Triclinic Zn2Cr2Nb2O9 from first principles

The starting structure is that of Mn2Zn2Nb2O9 (P3c1), with Mn replaced by Cr.

Method
VASP relaxed the atoms and the lattice in PBE+U, with PBE PAW potentials (O, Cr_pv, Zn, Nb_pv), a 520 eV cutoff, Gaussian smearing of 0.05 eV, U = 3.7 eV on Cr d and 5×5×2 k-points along the computed cell's own vectors. r2SCAN was run once at that geometry, with no U, from the same starting spins. Its potential for Cr has the 3p shell in the core. The spins are collinear and spin–orbit coupling is left out, so no moment has an orbital part. An atom's moment is the part within a sphere round it, so the atoms' moments needn't add up to the cell's. In a test, such moments on V to Ni lay typically 0.2 to 0.4 μB from measured ordered moments. In a test, a search of spin orders like the one below ended with antiparallel spins for three in four known antiferromagnets, and with parallel ones for seven in eight ferromagnets.

Computing times, on virtual CPUs of a shared Intel Xeon server
Method | k-points | Work | Runs | Total CPU time
PBE+U (VASP) | 5×5×2 | 1 cell of 30 atoms, relaxed | 24 | 31 h
r2SCAN (VASP) | 5×5×2 | 1 cell of 30 atoms, fixed geometry | 1 | 4.2 h
A total includes any relaxation, mostly from another method's geometry, and further runs for band edges, spin states, other properties or references, whose cells and meshes can differ.

The PBE+U formation energy is against the pure elements, each relaxed by the same method but with no U on Cr. It includes the fitted corrections of Wang et al. (2021) that the Materials Project uses: −0.687 eV for each O and −1.999 eV for each Cr. In a test on known compounds, such values lay typically 0.05 eV per atom from measured enthalpies, and over 0.18 in one case of ten. It doesn't show whether the crystal is stable against other compounds.

Results
Net spin moment of the 30-atom cell: PBE+U gives 16.00 μB, r2SCAN gives 16.00 μB
Formation energy: PBE+U gives −2.381 eV/atom
Volume: PBE+U gives 11.93 Å³ per atom

In PBE+U the state given has parallel spins, and a gap at the computed k-points. Its spins started with sizes of 4 μB on Cr and 0.6 μB on Nb. The crystal was first relaxed from a start with parallel spins, and two other patterns of signs were then tried at that geometry. The first state was taken further. The nearest other had antiparallel spins that cancel, and lay 2 meV per atom of Cr or Nb above it. So small a difference leaves the true order open. While the symmetry was kept, the lowest of these states had partly filled d levels and no gap. So it was relaxed again with no symmetry, which lets the d orbitals fill otherwise. That lowered it by 23 meV per atom, and gave the structure and values here. The orders weren't compared again. Any distortions of under 0.02 Å were then averaged out. The crystal started in the space group P3c1 and ended in P1. That change may belong to this one state at 0 K, and need not be seen in a sample.

Structure
The crystal is triclinic (P1). Its 30-atom cell in POSCAR format:
Zn2Cr2Nb2O9
1.0
5.2791 0.0264 0.0266
-2.6167 4.6332 0.0681
0.0727 0.2565 14.5983
O Cr Zn Nb
18 4 4 4
Direct
0.6492 0.6716 0.5882
0.9766 0.6972 0.7504
0.6703 0.986 0.4087
0.3141 0.3454 0.4236
0.9319 0.2979 0.5916
0.7456 0.7337 0.2521
0.9996 0.3137 0.911
0.3052 0.0036 0.5782
0.3727 0.3409 0.0854
0.0015 0.6753 0.4241
0.6556 0.6625 0.923
0.7295 0.0538 0.0863
0.6865 0.9739 0.7555
0.2647 0.2644 0.7489
0.3149 0.0207 0.256
0.0343 0.6999 0.0914
0.0334 0.3069 0.2525
0.2933 0.948 0.9158
0.345 0.672 0.0104
0.3132 0.6657 0.5095
0.6837 0.3347 0.9953
0.6457 0.3267 0.4965
0.6528 0.3157 0.7186
0.3604 0.6821 0.2869
0.3052 0.6383 0.7885
0.6973 0.3534 0.2211
0.9696 0.9816 0.641
0.034 0.0216 0.1429
0.9853 0.9802 0.8617
0.0154 0.0113 0.3649

Spin moments in μB, in the same order of atoms:
PBE+U: −0.02 0.00 −0.01 −0.03 −0.02 0.00 −0.01 −0.03 −0.03 −0.03 −0.03 −0.01 0.00 0.00 0.00 −0.01 0.00 −0.01 3.70 3.68 3.71 3.68 0.00 0.00 0.00 0.00 0.19 0.14 0.13 0.19
r2SCAN: −0.03 0.00 −0.02 −0.03 −0.02 0.00 −0.01 −0.04 −0.03 −0.03 −0.03 −0.01 0.00 0.00 0.00 −0.01 0.00 −0.01 3.62 3.59 3.63 3.59 0.00 0.00 0.00 0.00 0.32 0.25 0.24 0.33